Computed properties of Ga2AlB2N5 (Cm)

Ga2AlB2N5 was derived from Ga2AlB2As5 (Cm; itself made from GaAs by substitution) by replacing As by N.

We optimised the atoms and lattice with plane-wave r2SCAN in our DFT code, keeping the symmetry. For comparison we relaxed it with the hybrid HSE06 (our DFT code) and PBEsol (our DFT code).

Computing times, on virtual CPUs of a shared AMD EPYC server
Method | k-points | One run
r2SCAN (our DFT code) | 8×6×8 | 65 s on 1 CPU
PBEsol (our DFT code) | 8×6×8 | 47 s on 1 CPU
r2SCAN+D3(BJ) (our DFT code) | 8×6×8 | 90 s on 2 CPUs
MS-PBEl (VASP) | 8×6×8 | not given
B3LYP (our DFT code) | 5×4×5 | 73 s on 1 CPU
HSE06 (our DFT code) | 5×4×5 | 66 s on 1 CPU
One run is the wall time to compute the 10-atom cell from scratch, at fixed geometry with those k-points, plus any analysis of its bands, orbitals and charges, which differs between methods. Semilocal runs correct the energies, forces and stresses of B3LYP (our DFT code) and HSE06 (our DFT code) for a coarse k-mesh, and a single run's time leaves them out.

The HSE06 k-mesh is coarse, which can put its gap about 0.05 eV off.

The crystal is monoclinic (Cm). Its primitive cell in POSCAR format:
Ga2AlB2N5
1.0
0 2.9252 0
-1.1046 0 3.917
7.6831 -1.4626 0.064
B Al Ga N
2 1 2 5
Direct
0.8061 0.7783 0.6121
0.3921 0.3647 0.7841
0.2138 0.2177 0.4277
0.9866 0.9862 0.9733
0.6009 0.6088 0.2019
0.4839 0.2808 0.9678
0.103 0.9022 0.2059
0.7162 0.4967 0.4324
0.3128 0.0225 0.6256
0.8846 0.5921 0.7693

Property | r2SCAN | HSE06 | PBEsol
Band gap (eV) | 3.12 | 3.81 | 2.43
Formation energy (eV/atom) | −0.844 | −0.757 | −0.808
Volume per atom (Å³) | 8.82 | 8.76 | 8.79
Mean static permittivity | n/a | n/a | 10.3
Bulk modulus (GPa) | n/a | n/a | 233

In r2SCAN the gap is direct; the valence edge is mainly N p; the conduction edge is mainly Ga p, N s and B p. Local-orbital LDA in the program CP2K disagrees on the formation energy, giving −1.074 eV/atom.

At 0 K, r2SCAN finds no imaginary vibration at the zone centre.